Relaxed structures from a DFT study of Pd on C's site in C (Fd-3m)

They can include metastable forms and reference structures, such as a clean host or a free molecule. Learned potentials proposed many of the starting structures, and made any amorphous part.

A periodic cell (C127Pd, net moment 2 μB), relaxed in HSE06:
128
Lattice="7.1195 -7.1195 0 7.1195 0 7.1195 0 -7.1195 7.1195" pbc="T T T"
C 4.869 -3.982 1.33
C 3.146 -2.255 1.332
C 6.479 -5.643 1.477
C 1.533 -0.656 1.536
C 3.994 -4.893 2.225
C 2.227 -3.126 2.227
C 7.586 -8.498 2.265
C 5.739 -6.664 2.256
C 6.677 -7.566 3.118
C 4.868 -5.789 3.136
C 8.452 -5.795 3.116
C 3.114 -4.007 3.111
C 6.669 -3.988 3.13
C 1.332 -2.255 3.142
C 4.899 -2.225 3.113
C 3.146 -0.446 3.142
C 7.568 -10.235 4.002
C 5.784 -8.456 4.003
C 9.347 -8.459 4.013
C 4.005 -6.674 3.999
C 7.562 -6.678 4.005
C 2.227 -4.891 3.991
C 5.779 -4.895 4.01
C 4.005 -3.115 4.003
C 6.676 -9.345 4.892
C 4.897 -7.566 4.892
C 8.454 -7.566 4.896
C 3.147 -5.786 4.861
C 6.675 -5.786 4.895
C 10.231 -5.785 4.892
C 1.332 -3.976 4.862
C 4.899 -4.005 4.893
C 8.453 -4.006 4.893
C 3.116 -2.223 4.894
C 6.671 -2.239 4.878
C 4.874 -0.442 4.873
C 7.586 -11.974 5.738
C 2.269 -6.653 5.738
C 5.784 -10.234 5.782
C 9.347 -10.225 5.777
C 4.007 -8.455 5.782
C 7.562 -8.455 5.783
C 11.116 -8.455 5.781
C 5.785 -6.676 5.782
C 9.34 -6.675 5.783
C 4.017 -4.891 5.777
C 7.562 -4.896 5.783
C 5.781 -3.12 5.783
C 1.532 -5.587 6.458
C 6.508 -0.572 6.542
C 6.678 -11.12 6.671
C 4.897 -9.346 6.672
C 8.454 -9.342 6.671
C 3.126 -7.563 6.673
C 6.675 -7.565 6.672
C 10.229 -7.565 6.672
C 4.901 -5.785 6.672
C 8.453 -5.785 6.672
C 11.997 -5.784 6.673
C 3.146 -3.977 6.67
C 6.676 -4.007 6.673
C 10.231 -4.005 6.672
C 4.874 -2.244 6.675
C 8.454 -2.229 6.681
C 9.384 -11.977 7.538
Pd 7.627 -13.778 7.579
C 5.74 -11.983 7.573
C 4.005 -10.238 7.563
C 7.562 -10.232 7.559
C 11.126 -10.23 7.561
C 2.268 -8.497 7.584
C 5.785 -8.455 7.561
C 9.34 -8.454 7.562
C 12.868 -8.479 7.554
C 4.01 -6.676 7.561
C 7.562 -6.675 7.562
C 11.113 -6.675 7.562
C 5.785 -4.895 7.563
C 9.34 -4.896 7.561
C 7.563 -3.118 7.564
C 8.451 -11.122 8.442
C 3.126 -5.789 8.449
C 6.675 -9.343 8.451
C 10.231 -9.346 8.451
C 4.901 -7.566 8.452
C 8.453 -7.565 8.452
C 11.997 -7.564 8.454
C 6.675 -5.785 8.452
C 10.228 -5.785 8.452
C 4.897 -4.005 8.452
C 8.454 -4.008 8.453
C 6.679 -2.231 8.454
C 11.125 -12.016 9.341
C 5.779 -10.228 9.342
C 9.339 -10.237 9.34
C 12.903 -10.235 9.342
C 4.017 -8.459 9.346
C 7.562 -8.454 9.341
C 11.115 -8.456 9.343
C 5.785 -6.674 9.341
C 9.34 -6.675 9.341
C 7.562 -4.896 9.341
C 9.386 -13.818 9.382
C 7.546 -11.998 9.359
C 10.232 -11.127 10.229
C 8.453 -9.345 10.23
C 12.013 -9.345 10.231
C 6.675 -7.564 10.23
C 10.231 -7.565 10.232
C 4.897 -5.785 10.232
C 8.455 -5.784 10.228
C 6.676 -4.005 10.231
C 11.126 -13.795 11.126
C 9.339 -12.016 11.12
C 12.903 -12.014 11.12
C 7.562 -10.234 11.123
C 11.12 -10.235 11.121
C 5.781 -8.454 11.117
C 9.339 -8.454 11.121
C 7.563 -6.673 11.118
C 12.013 -11.125 12.012
C 10.233 -9.343 12.012
C 8.455 -7.556 12.006
C 6.679 -5.783 12.004
C 12.867 -13.802 12.875
C 11.115 -12.013 12.9
C 9.339 -10.234 12.902
C 7.552 -8.468 12.887

A periodic cell (C127Pd, charge -1, net moment 1 μB), relaxed in HSE06:
128
Lattice="7.1195 -7.1195 0 7.1195 0 7.1195 0 -7.1195 7.1195" pbc="T T T"
C 4.887 -3.991 1.327
C 3.138 -2.258 1.336
C 6.562 -5.647 1.472
C 1.463 -0.704 1.594
C 5.777 -6.659 2.245
C 4.007 -4.897 2.221
C 2.224 -3.133 2.232
C 7.57 -8.534 2.303
C 6.674 -7.574 3.131
C 4.887 -5.791 3.127
C 8.451 -5.79 3.13
C 3.12 -4.01 3.107
C 6.682 -3.982 3.135
C 4.898 -2.224 3.112
C 3.138 -0.449 3.147
C 1.324 -2.272 3.16
C 7.563 -10.234 4.002
C 5.775 -8.453 4.012
C 9.344 -8.464 4.021
C 4.008 -6.669 3.995
C 7.559 -6.679 4.013
C 2.225 -4.886 3.984
C 5.784 -4.893 4.009
C 4.006 -3.115 4.002
C 1.325 -3.957 4.844
C 6.67 -9.342 4.895
C 4.885 -7.563 4.898
C 8.454 -7.566 4.901
C 3.138 -5.782 4.858
C 6.672 -5.787 4.899
C 10.239 -5.787 4.898
C 4.899 -4.006 4.893
C 8.455 -4.008 4.896
C 3.12 -2.22 4.898
C 6.682 -2.248 4.87
C 4.887 -0.439 4.878
C 7.57 -11.935 5.702
C 2.234 -6.633 5.726
C 5.775 -10.226 5.784
C 9.344 -10.216 5.773
C 7.559 -8.452 5.786
C 11.126 -8.453 5.784
C 3.985 -8.448 5.789
C 5.776 -6.674 5.786
C 9.345 -6.676 5.787
C 4.008 -4.889 5.776
C 7.562 -4.898 5.786
C 5.785 -3.121 5.78
C 1.463 -5.526 6.41
C 6.562 -0.583 6.533
C 6.674 -11.108 6.663
C 4.885 -9.339 6.674
C 8.454 -9.336 6.671
C 3.091 -7.553 6.683
C 6.669 -7.563 6.674
C 10.239 -7.563 6.674
C 4.887 -5.785 6.672
C 8.455 -5.787 6.674
C 12.027 -5.79 6.677
C 3.138 -3.972 6.668
C 6.672 -4.011 6.674
C 10.239 -4.01 6.675
C 4.887 -2.239 6.678
C 8.451 -2.242 6.678
C 9.353 -11.96 7.521
C 12.897 -8.476 7.547
Pd 7.78 -13.795 7.563
C 5.777 -11.993 7.578
C 4.007 -10.242 7.568
C 7.559 -10.224 7.558
C 11.127 -10.227 7.556
C 2.233 -8.509 7.604
C 5.776 -8.451 7.563
C 9.345 -8.45 7.561
C 3.988 -6.675 7.562
C 7.56 -6.675 7.562
C 11.132 -6.675 7.562
C 5.776 -4.899 7.562
C 9.345 -4.899 7.563
C 7.559 -3.126 7.566
C 8.45 -11.108 8.447
C 6.672 -9.339 8.45
C 10.238 -9.339 8.45
C 12.027 -7.56 8.447
C 3.091 -5.797 8.441
C 4.887 -7.565 8.452
C 8.455 -7.563 8.45
C 6.669 -5.787 8.45
C 10.239 -5.787 8.45
C 4.885 -4.01 8.45
C 8.454 -4.014 8.453
C 6.674 -2.242 8.461
C 11.105 -12.021 9.336
C 5.784 -10.228 9.344
C 9.341 -10.228 9.338
C 12.895 -10.244 9.34
C 4.008 -8.461 9.349
C 7.562 -8.451 9.339
C 11.13 -8.45 9.337
C 5.776 -6.675 9.338
C 9.345 -6.674 9.338
C 7.559 -4.898 9.339
C 9.354 -13.836 9.399
C 7.551 -11.982 9.375
C 10.227 -11.126 10.231
C 8.455 -9.341 10.229
C 12.012 -9.345 10.233
C 6.672 -7.563 10.226
C 10.239 -7.563 10.226
C 4.885 -5.786 10.227
C 8.454 -5.784 10.223
C 6.67 -4.007 10.229
C 11.127 -13.8 11.129
C 9.342 -12.019 11.129
C 12.895 -12.016 11.113
C 7.565 -10.235 11.122
C 11.117 -10.235 11.122
C 5.784 -8.457 11.115
C 9.342 -8.45 11.115
C 7.559 -6.671 11.111
C 12.012 -11.124 12.011
C 10.227 -9.343 12.013
C 8.451 -7.56 11.994
C 6.674 -5.776 11.994
C 12.896 -13.81 12.879
C 11.13 -12.019 12.906
C 9.342 -10.241 12.906
C 7.551 -8.487 12.869

A periodic cell (C127Pd, charge +2), relaxed in DD-RSH-CAM:
128
Lattice="7.1195 -7.1195 0 7.1195 0 7.1195 0 -7.1195 7.1195" pbc="T T T"
C 4.87 -3.979 1.344
C 3.139 -2.247 1.345
C 6.503 -5.604 1.515
C 1.502 -0.605 1.494
C 3.993 -4.891 2.229
C 2.226 -3.123 2.229
C 7.578 -8.487 2.257
C 5.752 -6.666 2.259
C 6.681 -7.561 3.128
C 4.869 -5.776 3.141
C 8.453 -5.79 3.127
C 3.114 -4.004 3.115
C 6.662 -3.979 3.141
C 1.34 -2.248 3.139
C 4.895 -2.224 3.114
C 3.139 -0.453 3.137
C 7.565 -10.235 4.005
C 5.784 -8.454 4.008
C 9.346 -8.458 4.013
C 4.002 -6.675 4.006
C 7.564 -6.675 4.014
C 2.226 -4.89 3.996
C 5.779 -4.892 4.016
C 4.003 -3.115 4.005
C 6.678 -9.343 4.895
C 4.897 -7.562 4.896
C 8.456 -7.566 4.9
C 3.138 -5.776 4.873
C 6.675 -5.784 4.9
C 10.234 -5.785 4.896
C 1.34 -3.982 4.872
C 4.895 -4.006 4.896
C 8.456 -4.006 4.896
C 6.662 -2.25 4.869
C 3.114 -2.225 4.894
C 4.87 -0.452 4.869
C 7.576 -11.982 5.753
C 5.785 -10.231 5.784
C 9.346 -10.225 5.78
C 4.008 -8.455 5.784
C 7.563 -8.454 5.787
C 11.113 -8.457 5.781
C 2.255 -6.668 5.756
C 5.785 -6.675 5.787
C 9.342 -6.674 5.785
C 4.013 -4.891 5.781
C 7.564 -4.896 5.786
C 5.779 -3.126 5.782
C 1.501 -5.625 6.516
C 6.503 -0.625 6.496
C 6.681 -11.111 6.678
C 4.897 -9.343 6.675
C 8.457 -9.34 6.674
C 3.13 -7.561 6.677
C 6.677 -7.563 6.675
C 10.23 -7.565 6.673
C 4.9 -5.784 6.674
C 8.455 -5.785 6.675
C 12.001 -5.788 6.678
C 3.138 -3.983 6.665
C 6.675 -4.01 6.674
C 10.235 -4.006 6.675
C 4.869 -2.251 6.665
C 8.454 -2.237 6.679
Pd 7.538 -13.794 7.564
C 5.754 -11.982 7.571
C 9.374 -11.986 7.56
C 4.003 -10.233 7.562
C 7.564 -10.225 7.565
C 11.122 -10.235 7.566
C 2.256 -8.482 7.57
C 5.786 -8.453 7.564
C 9.342 -8.453 7.565
C 12.872 -8.488 7.558
C 4.014 -6.675 7.565
C 7.564 -6.674 7.564
C 11.114 -6.674 7.564
C 5.785 -4.896 7.565
C 9.342 -4.895 7.564
C 7.564 -3.124 7.565
C 12.003 -7.559 8.45
C 8.454 -11.11 8.451
C 6.675 -9.339 8.456
C 10.235 -9.342 8.453
C 4.902 -7.565 8.455
C 8.455 -7.562 8.453
C 3.13 -5.787 8.451
C 6.677 -5.785 8.454
C 10.23 -5.783 8.455
C 4.897 -4.006 8.453
C 8.456 -4.01 8.456
C 6.681 -2.238 8.452
C 11.127 -12.013 9.345
C 5.779 -10.223 9.347
C 9.345 -10.23 9.345
C 12.903 -10.237 9.345
C 4.013 -8.457 9.348
C 7.565 -8.452 9.342
C 11.121 -8.454 9.345
C 5.786 -6.674 9.343
C 9.342 -6.675 9.343
C 7.563 -4.896 9.344
C 9.376 -13.801 9.373
C 7.563 -11.982 9.375
C 10.236 -11.124 10.234
C 8.455 -9.342 10.233
C 12.017 -9.343 10.233
C 6.675 -7.565 10.229
C 10.235 -7.562 10.233
C 4.897 -5.785 10.233
C 8.457 -5.784 10.23
C 6.678 -4.005 10.233
C 11.122 -13.792 11.123
C 9.345 -12.014 11.126
C 12.904 -12.014 11.122
C 7.569 -10.234 11.124
C 11.124 -10.233 11.123
C 5.779 -8.457 11.113
C 9.345 -8.455 11.121
C 7.564 -6.675 11.115
C 12.018 -11.123 12.013
C 10.235 -9.344 12.015
C 8.454 -7.56 12.001
C 6.681 -5.788 12.002
C 12.872 -13.802 12.872
C 11.122 -12.012 12.902
C 9.345 -10.237 12.904
C 7.563 -8.485 12.873

A periodic cell (C127Pd, charge +1, net moment 1 μB), relaxed in DD-RSH-CAM:
128
Lattice="7.1195 -7.1195 0 7.1195 0 7.1195 0 -7.1195 7.1195" pbc="T T T"
C 4.878 -3.986 1.337
C 3.141 -2.254 1.344
C 6.528 -5.644 1.476
C 1.493 -0.667 1.559
C 3.999 -4.894 2.225
C 2.226 -3.129 2.232
C 7.574 -8.513 2.285
C 5.76 -6.668 2.252
C 6.678 -7.569 3.131
C 4.878 -5.783 3.134
C 8.452 -5.792 3.13
C 3.118 -4.007 3.112
C 6.669 -3.985 3.135
C 4.898 -2.225 3.115
C 3.141 -0.452 3.146
C 1.333 -2.262 3.153
C 7.564 -10.234 4.005
C 5.778 -8.455 4.011
C 9.345 -8.461 4.019
C 4.006 -6.674 4
C 7.561 -6.677 4.015
C 2.226 -4.888 3.99
C 5.782 -4.894 4.012
C 4.005 -3.115 4.005
C 6.674 -9.343 4.896
C 4.891 -7.563 4.898
C 8.455 -7.566 4.902
C 3.141 -5.777 4.864
C 6.674 -5.785 4.901
C 10.234 -5.786 4.898
C 1.333 -3.967 4.857
C 4.898 -4.004 4.895
C 8.454 -4.007 4.898
C 3.118 -2.222 4.897
C 6.669 -2.244 4.874
C 4.878 -0.446 4.876
C 7.574 -11.955 5.725
C 2.25 -6.65 5.739
C 5.778 -10.228 5.784
C 9.345 -10.22 5.778
C 3.996 -8.451 5.787
C 7.56 -8.452 5.787
C 11.119 -8.455 5.784
C 5.781 -6.675 5.787
C 9.342 -6.675 5.788
C 4.013 -4.889 5.779
C 7.562 -4.897 5.788
C 5.782 -3.122 5.784
C 1.493 -5.562 6.45
C 6.528 -0.585 6.533
C 6.678 -11.109 6.669
C 4.892 -9.341 6.676
C 8.455 -9.337 6.673
C 3.112 -7.556 6.682
C 6.673 -7.563 6.676
C 10.233 -7.564 6.675
C 4.895 -5.784 6.674
C 8.454 -5.786 6.676
C 12.008 -5.787 6.677
C 3.141 -3.975 6.666
C 6.674 -4.01 6.676
C 10.234 -4.007 6.676
C 4.878 -2.243 6.672
C 8.452 -2.238 6.682
C 9.369 -11.971 7.541
Pd 7.666 -13.794 7.565
C 5.761 -11.988 7.569
C 4.006 -10.238 7.565
C 7.561 -10.225 7.561
C 11.125 -10.23 7.564
C 2.249 -8.497 7.587
C 5.781 -8.452 7.564
C 9.342 -8.451 7.564
C 12.881 -8.48 7.56
C 4.003 -6.674 7.564
C 7.561 -6.674 7.564
C 11.12 -6.674 7.564
C 5.781 -4.897 7.565
C 9.342 -4.897 7.565
C 7.561 -3.124 7.568
C 8.452 -11.11 8.447
C 3.112 -5.793 8.447
C 6.674 -9.339 8.453
C 10.234 -9.341 8.453
C 4.895 -7.565 8.455
C 8.454 -7.563 8.453
C 12.008 -7.562 8.452
C 6.673 -5.785 8.453
C 10.233 -5.785 8.454
C 4.892 -4.008 8.453
C 8.455 -4.011 8.456
C 6.678 -2.24 8.46
C 11.116 -12.017 9.342
C 5.782 -10.227 9.345
C 9.342 -10.231 9.343
C 12.898 -10.24 9.345
C 7.562 -8.451 9.341
C 11.121 -8.454 9.344
C 5.781 -6.674 9.342
C 9.342 -6.674 9.341
C 7.56 -4.896 9.342
C 9.37 -13.818 9.39
C 7.559 -11.99 9.369
C 4.013 -8.46 9.35
C 10.23 -11.125 10.233
C 8.454 -9.341 10.231
C 12.013 -9.345 10.235
C 6.673 -7.563 10.228
C 10.234 -7.563 10.231
C 4.891 -5.785 10.231
C 8.455 -5.783 10.227
C 6.674 -4.006 10.233
C 11.125 -13.794 11.129
C 9.342 -12.015 11.128
C 12.898 -12.013 11.118
C 7.567 -10.234 11.124
C 11.119 -10.234 11.124
C 5.782 -8.455 11.117
C 9.342 -8.453 11.12
C 7.561 -6.671 11.114
C 12.013 -11.123 12.013
C 10.23 -9.343 12.015
C 8.452 -7.556 11.999
C 6.678 -5.779 11.998
C 12.88 -13.8 12.877
C 11.121 -12.014 12.904
C 9.342 -10.237 12.905
C 7.559 -8.478 12.879

A periodic cell (C127Pd), relaxed in DD-RSH-CAM:
128
Lattice="7.1195 -7.1195 0 7.1195 0 7.1195 0 -7.1195 7.1195" pbc="T T T"
C 4.889 -3.995 1.331
C 3.14 -2.259 1.344
C 6.566 -5.686 1.439
C 1.459 -0.709 1.608
C 5.773 -6.672 2.244
C 4.007 -4.897 2.222
C 2.225 -3.134 2.236
C 7.569 -8.54 2.313
C 6.674 -7.578 3.137
C 4.889 -5.789 3.125
C 8.451 -5.796 3.132
C 3.122 -4.01 3.109
C 6.675 -3.991 3.129
C 4.9 -2.225 3.116
C 1.326 -2.275 3.166
C 3.142 -0.452 3.152
C 7.562 -10.234 4.005
C 5.773 -8.455 4.016
C 9.345 -8.465 4.026
C 4.009 -6.671 3.994
C 7.558 -6.68 4.017
C 2.226 -4.884 3.984
C 5.784 -4.895 4.009
C 4.007 -3.115 4.005
C 1.326 -3.954 4.843
C 6.67 -9.342 4.897
C 4.885 -7.563 4.9
C 8.454 -7.566 4.905
C 3.142 -5.777 4.857
C 6.672 -5.787 4.901
C 10.235 -5.786 4.9
C 4.9 -4.003 4.894
C 8.453 -4.008 4.899
C 3.122 -2.219 4.9
C 6.675 -2.238 4.88
C 4.889 -0.44 4.885
C 7.57 -11.928 5.696
C 2.24 -6.63 5.723
C 5.773 -10.225 5.784
C 9.344 -10.215 5.774
C 7.558 -8.452 5.788
C 11.126 -8.451 5.787
C 3.984 -8.448 5.791
C 5.776 -6.675 5.789
C 9.342 -6.675 5.789
C 4.011 -4.887 5.776
C 7.56 -4.897 5.788
C 5.785 -3.118 5.785
C 1.459 -5.52 6.402
C 6.566 -0.543 6.571
C 6.675 -11.106 6.661
C 4.885 -9.339 6.676
C 8.454 -9.335 6.673
C 3.095 -7.551 6.687
C 6.669 -7.563 6.676
C 10.236 -7.562 6.677
C 4.888 -5.784 6.674
C 8.453 -5.786 6.677
C 12.016 -5.787 6.676
C 3.14 -3.97 6.666
C 6.672 -4.01 6.678
C 10.234 -4.009 6.677
C 4.889 -2.234 6.678
C 8.45 -2.239 6.686
C 9.357 -11.958 7.521
Pd 7.804 -13.794 7.565
C 5.775 -11.999 7.567
C 4.008 -10.243 7.568
C 7.558 -10.224 7.558
C 11.128 -10.225 7.561
C 2.237 -8.51 7.608
C 5.776 -8.451 7.564
C 9.342 -8.45 7.564
C 12.894 -8.469 7.562
C 3.991 -6.674 7.564
C 7.559 -6.674 7.565
C 11.125 -6.675 7.565
C 5.776 -4.898 7.565
C 9.342 -4.898 7.565
C 7.558 -3.125 7.571
C 8.45 -11.11 8.443
C 3.095 -5.798 8.442
C 6.672 -9.339 8.451
C 10.234 -9.34 8.452
C 4.889 -7.565 8.455
C 8.453 -7.563 8.452
C 12.016 -7.563 8.453
C 6.669 -5.785 8.453
C 10.236 -5.786 8.452
C 4.885 -4.01 8.453
C 8.454 -4.013 8.457
C 6.675 -2.243 8.468
C 11.104 -12.02 9.338
C 5.785 -10.23 9.344
C 9.338 -10.23 9.34
C 12.892 -10.243 9.344
C 7.56 -8.451 9.341
C 11.123 -8.453 9.343
C 5.776 -6.674 9.341
C 9.342 -6.674 9.34
C 7.558 -4.897 9.341
C 9.359 -13.838 9.407
C 7.56 -11.999 9.362
C 4.011 -8.461 9.352
C 10.224 -11.126 10.233
C 8.453 -9.341 10.23
C 12.009 -9.346 10.236
C 6.672 -7.561 10.228
C 10.235 -7.563 10.229
C 4.885 -5.785 10.229
C 8.454 -5.782 10.224
C 6.67 -4.006 10.231
C 11.128 -13.797 11.134
C 9.339 -12.018 11.13
C 12.892 -12.013 11.114
C 7.566 -10.234 11.124
C 11.114 -10.234 11.124
C 5.784 -8.453 11.12
C 9.338 -8.451 11.119
C 7.558 -6.668 11.112
C 12.008 -11.122 12.012
C 10.224 -9.342 12.016
C 8.451 -7.553 11.997
C 6.674 -5.77 11.992
C 12.893 -13.796 12.885
C 11.123 -12.015 12.906
C 9.338 -10.238 12.908
C 7.56 -8.469 12.887

A periodic cell (C127Pd, charge -1, net moment 3 μB), relaxed in DD-RSH-CAM:
128
Lattice="7.1195 -7.1195 0 7.1195 0 7.1195 0 -7.1195 7.1195" pbc="T T T"
C 4.87 -3.979 1.327
C 3.141 -2.249 1.328
C 6.488 -5.599 1.519
C 1.519 -0.628 1.516
C 3.995 -4.892 2.225
C 2.226 -3.123 2.225
C 7.589 -8.488 2.256
C 5.749 -6.653 2.257
C 6.679 -7.562 3.116
C 4.87 -5.791 3.139
C 8.454 -5.788 3.117
C 3.113 -4.007 3.111
C 6.681 -3.98 3.138
C 1.329 -2.25 3.138
C 4.897 -2.223 3.11
C 3.141 -0.44 3.137
C 7.57 -10.235 4.002
C 5.787 -8.453 4.003
C 9.345 -8.457 4.01
C 4.003 -6.671 4.002
C 7.564 -6.675 4.005
C 2.226 -4.892 3.995
C 5.781 -4.893 4.011
C 4.003 -3.115 4.002
C 6.677 -9.344 4.893
C 4.897 -7.565 4.892
C 8.455 -7.564 4.895
C 3.141 -5.79 4.868
C 6.676 -5.785 4.895
C 10.235 -5.785 4.893
C 1.329 -3.98 4.867
C 4.897 -4.007 4.895
C 8.457 -4.006 4.893
C 6.681 -2.251 4.867
C 3.113 -2.223 4.894
C 4.87 -0.439 4.866
C 7.589 -11.981 5.748
C 2.258 -6.651 5.748
C 5.787 -10.234 5.784
C 9.345 -10.227 5.779
C 4.006 -8.453 5.784
C 7.564 -8.454 5.783
C 11.115 -8.457 5.78
C 5.785 -6.675 5.783
C 9.343 -6.674 5.783
C 4.012 -4.893 5.78
C 7.564 -4.896 5.783
C 5.781 -3.124 5.78
C 1.519 -5.602 6.489
C 6.488 -0.631 6.486
C 6.679 -11.121 6.675
C 4.897 -9.345 6.672
C 8.455 -9.342 6.673
C 3.121 -7.562 6.674
C 6.676 -7.564 6.672
C 10.232 -7.565 6.672
C 4.899 -5.785 6.673
C 8.455 -5.785 6.672
C 12.011 -5.788 6.675
C 3.141 -3.98 6.677
C 6.676 -4.008 6.673
C 10.235 -4.005 6.672
C 4.87 -2.252 6.678
C 8.454 -2.229 6.675
C 9.378 -11.981 7.539
C 12.868 -8.489 7.54
Pd 7.565 -13.794 7.562
C 5.749 -11.98 7.584
C 4.003 -10.235 7.565
C 7.564 -10.232 7.562
C 11.123 -10.234 7.559
C 2.259 -8.488 7.585
C 5.785 -8.454 7.562
C 9.343 -8.454 7.563
C 4.007 -6.675 7.562
C 7.564 -6.675 7.562
C 11.121 -6.675 7.562
C 5.785 -4.896 7.562
C 9.343 -4.896 7.562
C 7.564 -3.117 7.562
C 8.454 -11.12 8.449
C 12.011 -7.562 8.45
C 3.121 -5.787 8.45
C 6.679 -2.229 8.449
C 6.676 -9.342 8.452
C 10.235 -9.344 8.452
C 4.899 -7.564 8.452
C 8.455 -7.565 8.452
C 6.676 -5.785 8.452
C 10.232 -5.785 8.452
C 4.897 -4.005 8.452
C 8.455 -4.008 8.451
C 11.125 -12.016 9.34
C 5.781 -10.226 9.344
C 9.342 -10.234 9.34
C 12.907 -10.235 9.341
C 4.012 -8.457 9.344
C 7.564 -8.454 9.341
C 11.123 -8.452 9.34
C 5.785 -6.675 9.341
C 9.343 -6.675 9.341
C 7.564 -4.896 9.341
C 9.378 -13.818 9.376
C 7.543 -11.98 9.376
C 10.235 -11.126 10.231
C 8.457 -9.344 10.232
C 12.017 -9.343 10.231
C 6.676 -7.565 10.229
C 10.235 -7.564 10.232
C 4.897 -5.785 10.232
C 8.455 -5.785 10.229
C 6.677 -4.005 10.232
C 11.123 -13.798 11.122
C 9.342 -12.017 11.122
C 12.907 -12.016 11.122
C 7.563 -10.235 11.122
C 11.124 -10.235 11.122
C 5.781 -8.457 11.113
C 9.342 -8.453 11.122
C 7.564 -6.675 11.12
C 12.017 -11.126 12.013
C 10.235 -9.344 12.013
C 8.454 -7.562 12.007
C 6.679 -5.788 12.008
C 12.869 -13.816 12.867
C 11.123 -12.017 12.904
C 9.342 -10.235 12.904
C 7.543 -8.489 12.867

A periodic cell (C127Pd, charge -2, net moment 2 μB), relaxed in DD-RSH-CAM:
128
Lattice="7.1195 -7.1195 0 7.1195 0 7.1195 0 -7.1195 7.1195" pbc="T T T"
C 4.878 -3.987 1.323
C 3.14 -2.255 1.327
C 6.516 -5.635 1.486
C 1.511 -0.683 1.574
C 5.762 -6.654 2.247
C 4 -4.895 2.223
C 2.224 -3.127 2.228
C 7.586 -8.506 2.275
C 6.677 -7.568 3.118
C 4.878 -5.795 3.131
C 8.453 -5.79 3.118
C 3.114 -4.009 3.108
C 6.682 -3.985 3.133
C 1.321 -2.262 3.15
C 4.897 -2.223 3.111
C 3.14 -0.439 3.143
C 7.57 -10.234 4.002
C 5.783 -8.452 4.006
C 9.343 -8.46 4.014
C 4.007 -6.669 3.996
C 7.561 -6.677 4.005
C 2.224 -4.89 3.991
C 5.781 -4.894 4.008
C 4.003 -3.115 4.003
C 6.675 -9.344 4.893
C 4.892 -7.564 4.894
C 8.454 -7.565 4.897
C 3.141 -5.791 4.862
C 6.674 -5.786 4.895
C 10.237 -5.786 4.895
C 1.321 -3.968 4.855
C 4.897 -4.007 4.894
C 8.456 -4.006 4.893
C 3.114 -2.221 4.897
C 6.682 -2.246 4.872
C 4.878 -0.435 4.873
C 7.586 -11.963 5.73
C 2.247 -6.638 5.74
C 5.783 -10.231 5.785
C 9.343 -10.223 5.777
C 7.561 -8.453 5.784
C 11.12 -8.455 5.782
C 3.997 -8.449 5.787
C 5.78 -6.674 5.784
C 9.342 -6.675 5.785
C 4.008 -4.891 5.778
C 7.562 -4.896 5.784
C 5.782 -3.12 5.781
C 1.512 -5.547 6.431
C 6.516 -0.596 6.519
C 6.678 -11.12 6.669
C 4.892 -9.343 6.672
C 8.454 -9.34 6.672
C 3.105 -7.559 6.678
C 6.672 -7.564 6.673
C 10.235 -7.564 6.673
C 4.892 -5.785 6.673
C 8.455 -5.785 6.672
C 12.018 -5.789 6.676
C 3.14 -3.975 6.678
C 6.674 -4.007 6.674
C 10.237 -4.007 6.673
C 4.878 -2.244 6.682
C 8.453 -2.23 6.678
C 9.366 -11.973 7.525
C 12.882 -8.478 7.541
Pd 7.688 -13.794 7.562
C 5.762 -11.991 7.583
C 4.007 -10.24 7.568
C 7.562 -10.232 7.56
C 11.126 -10.229 7.557
C 2.246 -8.495 7.599
C 5.78 -8.453 7.563
C 9.342 -8.453 7.562
C 3.995 -6.675 7.562
C 7.561 -6.675 7.562
C 11.125 -6.675 7.562
C 5.78 -4.896 7.562
C 9.342 -4.897 7.563
C 7.561 -3.117 7.564
C 8.453 -11.12 8.447
C 12.018 -7.561 8.449
C 3.105 -5.79 8.447
C 6.674 -9.342 8.451
C 10.237 -9.343 8.451
C 4.892 -7.564 8.452
C 8.455 -7.564 8.452
C 6.672 -5.785 8.452
C 10.235 -5.786 8.451
C 4.892 -4.006 8.452
C 8.454 -4.009 8.452
C 6.678 -2.23 8.456
C 11.116 -12.02 9.337
C 5.782 -10.229 9.344
C 9.34 -10.233 9.338
C 12.903 -10.238 9.34
C 4.008 -8.458 9.346
C 7.562 -8.454 9.341
C 11.125 -8.451 9.338
C 5.78 -6.676 9.34
C 9.342 -6.674 9.34
C 7.561 -4.897 9.34
C 9.366 -13.831 9.384
C 7.542 -11.99 9.368
C 10.231 -11.126 10.23
C 8.456 -9.344 10.231
C 12.015 -9.344 10.232
C 6.674 -7.564 10.229
C 10.237 -7.563 10.23
C 4.892 -5.785 10.231
C 8.454 -5.785 10.227
C 6.675 -4.006 10.232
C 11.126 -13.8 11.128
C 9.34 -12.019 11.124
C 12.902 -12.017 11.118
C 7.562 -10.235 11.122
C 11.12 -10.234 11.122
C 5.781 -8.456 11.116
C 9.34 -8.45 11.12
C 7.562 -6.673 11.119
C 12.015 -11.125 12.012
C 10.231 -9.343 12.013
C 8.453 -7.559 12.006
C 6.678 -5.781 12.006
C 12.881 -13.815 12.877
C 11.125 -12.018 12.905
C 9.34 -10.236 12.906
C 7.542 -8.479 12.876
